Computed properties of Ti2CSi (Pmn21)

The starting structure is that of TiSi (Pnma), with half of the Si replaced by C in one ordered arrangement.

GPAW relaxed the cell in PBE, with GPAW's PBE PAW data sets, plane waves to 550 eV, Gaussian smearing of 0.1 eV. A copy was also relaxed with the machine-learned potential PET-OMat-S.

Computing times, on virtual CPUs of a shared server
Method | k-points | One run
PBE (GPAW) | 12×5×7 | 2.5 min on 4 CPUs
r2SCAN+rVV10 (VASP) | 12×5×7 | not given
PET-OMat-S | n/a | under 1 s on 1 CPU
One run is the wall time to compute the 8-atom cell from scratch, at fixed geometry with those k-points, plus any analysis of its bands, orbitals and charges, which differs between methods.

The density of states is a broadened average over interpolated bands, and can be 20% or more from the value at the Fermi level itself. The formation energy's elemental references include diamond-cubic C.

The crystal is orthorhombic (Pmn21). Its primitive cell in POSCAR format:
Ti2CSi
1.0
2.9815 0 0
0 6.8227 0
0 0 4.8646
C Si Ti
2 2 4
Direct
0.5 0.3109 0.1666
0 0.6891 0.6666
0 0.206 0.8687
0.5 0.794 0.3687
0 0.119 0.36
0.5 0.4611 0.6047
0.5 0.881 0.86
0 0.5389 0.1047

Formation energy (eV/atom): PBE gives −0.529, PET-OMat-S gives −0.525
Volume per atom (Å³): PBE gives 12.37, PET-OMat-S gives 12.28
Bulk modulus (GPa): PET-OMat-S gives 160
Density of states at E_F (states/eV per atom): PBE gives 0.39

It has no band gap in PBE, and the states at the Fermi level are mainly Ti d.

At 0 K, PET-OMat-S finds no imaginary vibration in a supercell of 32 atoms.